CsKPb2Br6 (Amm2)

This crystal was modelled from CsPbBr3 (Amm2) by replacing 50% of the Cs by K in an ordered pattern.

Structure relaxed by PBEsol in the program VASP. Also run on that structure: the hybrid HSE06@PBE (GPAW). Relaxed separately: the machine-learned potential PET-MAD-S 1.6.

Computing times, on virtual CPUs of a shared server
Method | k-points | One run
PBEsol (VASP) | 5×3×3 | not given
LAK (VASP) | 5×3×3 | not given
HSE06@PBE (GPAW) | 3×2×2 | 1.8 min on 4 CPUs
PET-MAD-S 1.6 | n/a | under 1 s on 1 CPU
One run is the wall time to compute the 10-atom cell from scratch, at fixed geometry with those k-points, plus any analysis of its bands, orbitals and charges, which differs between methods.

A machine-learned potential finds that this structure, once disturbed, distorts and gains at least 16 meV per atom. The HSE06@PBE k-mesh misses a band edge, which was reached by a step of 0.66 eV along the PBEsol bands. Spin-orbit coupling is left out of the properties listed below, though the crystal holds Pb. The formation energy's elemental references include the Br2 molecule.

data_CsKPb2Br6
_symmetry_space_group_name_H-M 'Amm2'
_symmetry_Int_Tables_number 38
_cell_length_a 5.898
_cell_length_b 11.386
_cell_length_c 11.42
_cell_angle_alpha 90
_cell_angle_beta 90
_cell_angle_gamma 90
loop_
_atom_site_label
_atom_site_fract_x
_atom_site_fract_y
_atom_site_fract_z
Br1 0 0.3203 0.4941
Br2 0.5 0.2361 0.2616
Br3 0 0 0.3007
Br4 0 0 0.6444
K1 0.5 0 0.458
Cs1 0.5 0 0.0297
Pb1 0 0.257 0.242

Property | Method and value
Band gap (eV) | PBEsol gives 1.87, HSE06@PBE gives 2.56
Formation energy (eV/atom) | PBEsol gives −1.381, PET-MAD-S 1.6 gives −1.574
Volume per atom (Å³) | PBEsol gives 38.35, PET-MAD-S 1.6 gives 39.69
Bulk modulus (GPa) | PET-MAD-S 1.6 gives 19
Harmonic-mean electron mass (m_e) | PBEsol gives 0.251

In PBEsol the gap is direct; the valence edge is mainly Br p and Pb s; the conduction edge is mainly Pb p.

At 0 K, PET-MAD-S 1.6 finds a vibration that is very soft or unstable.